CdHg6SeTe2S4 (Cm)

CdHg6SeTe2S4 was derived from CdHg6SeTe6 (Imm2; itself made from HgTe by substitution) by replacing 66.7% of the Te by S in an ordered pattern.

Method
Our DFT code relaxed the cell in r2SCAN, with our DFT code's soft PAW datasets, plane waves to 500 eV, Gaussian smearing of 0.02 eV. A copy was also relaxed with PBEsol (our DFT code) and the machine-learned potential PET-OMat-S+D3(BJ).

Computing times, on virtual CPUs of a shared AMD EPYC server
Method | k-points | One run
r2SCAN (our DFT code) | 6×6×6 | 3.8 min on 4 CPUs
PBEsol (our DFT code) | 6×6×6 | 5.7 min on 2 CPUs
r2SCAN-L (VASP) | 6×6×6 | not given
r2SCAN+D3(BJ)-ATM+SOC (our DFT code) | 6×6×6 | 6.7 min on 8 CPUs
CAM-B3LYP (our DFT code) | 4×4×4 | 3.7 min on 8 CPUs
HSE06 (our DFT code) | 4×4×4 | 2.6 min on 8 CPUs
PET-OMat-S+D3(BJ) | n/a | under 1 s on 1 CPU
One run is the wall time to compute the 14-atom cell from scratch, at fixed geometry with those k-points, plus any analysis of its bands, orbitals and charges, which differs between methods. Semilocal runs correct the energies, forces and stresses of CAM-B3LYP (our DFT code) and HSE06 (our DFT code) for a coarse k-mesh, and a single run's time leaves them out.

The formation energy's elemental references include the S8 molecule.

Structure
The crystal is monoclinic (Cm). Its primitive cell in POSCAR format:
CdHg6SeTe2S4
1.0
-4.3442 0 0
0 -0.0075 -6.1161
2.1721 -15.21 -3.0767
Se Cd S Te Hg
1 1 4 2 6
Direct
0.9947 0.7556 0.9893
0.5014 0.4999 0.0028
0.8598 0.8984 0.7195
0.4321 0.3247 0.8642
0.5682 0.1809 0.1365
0.7139 0.0211 0.4278
0.1394 0.609 0.2787
0.2932 0.4575 0.5863
0.3686 0.6654 0.7371
0.924 0.105 0.848
0.0634 0.9534 0.1268
0.6425 0.3169 0.285
0.2163 0.7786 0.4327
0.7826 0.1836 0.5653

Properties
Property | r2SCAN | PBEsol | PET-OMat-S+D3(BJ)
Formation energy (eV/atom) | −0.281 | −0.223 | −0.206
Volume per atom (Å³) | 28.86 | 28.10 | 28.69
Bulk modulus (GPa) | 49 | 50 | 46
Shear modulus (GPa) | 13 | 14 | 12

It has no band gap in r2SCAN. It has none in HSE06 either. CAM-B3LYP typically makes a semiconductor's gap 2.5 eV too wide. The hybrid CAM-B3LYP in our DFT code disagrees on the band gap, giving 2.20 eV.

Stability
At 0 K, PBEsol finds no imaginary vibration at the zone centre. Its r2SCAN energy of mixing from CdHg6SeTe6 and CdHg6SeS6 in the Imm2 structure is +12 meV/atom.